Relaxed structures: Fe7Co4Ni3

Hydrostatic pressure was applied to Fe7Co4Ni3. The atoms and the lattice relaxed at each pressure.

Fe7Co4Ni3 (P4/mmm), at 4 GPa, spin-polarized, relaxed in PBEsol:
{"group": "P4/mmm", "cell": {"a": 2.838, "c": 18.771}, "sites": [["Co", "2h", 0.5, 0.5, 0.0727], ["Co", "2h", 0.5, 0.5, 0.3574], ["Fe", "1a", 0, 0, 0], ["Fe", "2g", 0, 0, 0.1434], ["Fe", "2g", 0, 0, 0.2865], ["Fe", "2g", 0, 0, 0.4284], ["Ni", "1d", 0.5, 0.5, 0.5], ["Ni", "2h", 0.5, 0.5, 0.2149]]}

Fe7Co4Ni3 (P4/mmm), at 8 GPa, spin-polarized, relaxed in PBEsol:
{"group": "P4/mmm", "cell": {"a": 2.822, "c": 18.663}, "sites": [["Co", "2h", 0.5, 0.5, 0.0727], ["Co", "2h", 0.5, 0.5, 0.3574], ["Fe", "1a", 0, 0, 0], ["Fe", "2g", 0, 0, 0.1434], ["Fe", "2g", 0, 0, 0.2864], ["Fe", "2g", 0, 0, 0.4284], ["Ni", "1d", 0.5, 0.5, 0.5], ["Ni", "2h", 0.5, 0.5, 0.2149]]}

Fe7Co4Ni3 (P4/mmm), at 16 GPa, spin-polarized, relaxed in PBEsol:
{"group": "P4/mmm", "cell": {"a": 2.797, "c": 18.438}, "sites": [["Co", "2h", 0.5, 0.5, 0.0728], ["Co", "2h", 0.5, 0.5, 0.3574], ["Fe", "1a", 0, 0, 0], ["Fe", "2g", 0, 0, 0.1435], ["Fe", "2g", 0, 0, 0.2864], ["Fe", "2g", 0, 0, 0.4285], ["Ni", "1d", 0.5, 0.5, 0.5], ["Ni", "2h", 0.5, 0.5, 0.2149]]}
